Triclinic AgLiCdSiSe2S2 from first principles

AgLiCdSiSe2S2 was derived from AgCuCdSiS4 (I-4) by replacing Cu by Li, then replacing 50% of the S by Se in an ordered pattern.

The geometry is from r2SCAN (VASP, 520 eV cutoff). Single-point runs followed with G0W0@r2SCAN (VASP).

Computing times, on virtual CPUs of a shared Intel Xeon server
Method | k-points | One run
r2SCAN (VASP) | 7×7×7 | 3.8 min on 8 CPUs
mBJ (VASP) | 7×7×7 | 4 min on 4 CPUs
MGGAC (VASP) | 7×7×7 | 6.7 min on 4 CPUs
HSE06 (VASP) | 2×2×2 | 5.3 min on 1 CPU
G0W0@r2SCAN (VASP) | 4×4×4 | 81 min on 16 CPUs
One run is the wall time to compute the 8-atom cell from scratch, at fixed geometry with those k-points, plus any analysis of its bands, orbitals and charges, which differs between methods. Semilocal runs correct the energies, forces and stresses of HSE06 (VASP) for a coarse k-mesh, and a single run's time leaves them out.

The G0W0@r2SCAN gap is rough, as its basis and k-mesh aren't fully converged. The formation energy's elemental references include the S8 molecule. Optical values are for the mean permittivity over polarisations, from direct transitions, broadened by 0.1 eV or more, and lack excitons, local fields and phonons. They have a k-mesh of their own (10×10×10), which can leave them a few per cent off. For G0W0@r2SCAN they come from the transitions of r2SCAN, all moved by the difference between the direct gaps, which can jump by a few tenths of an eV where that gap changes its k-point or its bands. The onset of absorption is not the band gap. In tests on known crystals, it was typically 23% too low in PBEsol and 8% too low in r2SCAN.

{"space_group": "P1 (No. 1)", "abc_angstrom": [5.645, 5.652, 6.965], "angles": [113.83, 113.16, 90.03], "sites": [["Si", "1a", 0.2498, 0.7625, 0.5001], ["S", "1a", 0.3693, 0.8479, 0.2762], ["Se", "1a", 0.5787, 0.6467, 0.7471], ["Se", "1a", 0.9014, 0.4192, 0.2524], ["S", "1a", 0.1507, 0.0918, 0.7239], ["Li", "1a", 0.4707, 0.493, 0.001], ["Ag", "1a", 0.03, 0.9898, 0.9995], ["Cd", "1a", 0.7495, 0.2491, 0.4998]]}

Property | Method and value
Band gap (eV) | r2SCAN gives 1.82, G0W0@r2SCAN gives 2.63
Formation energy (eV/atom) | r2SCAN gives −0.780
Volume per atom (Å³) | r2SCAN gives 22.93
Onset of strong absorption (10 per μm), in eV | r2SCAN gives 3.17, G0W0@r2SCAN gives 3.82

In r2SCAN the gap is indirect; the valence edge is mainly Se p, S p and Ag d. The hybrid RS-DDH in the program VASP has no result, as it needs a permittivity, and no sound one was reached.

At 0 K, the machine-learned potential PET-OMAD-S+D3(BJ) finds no imaginary vibration in a supercell of 64 atoms.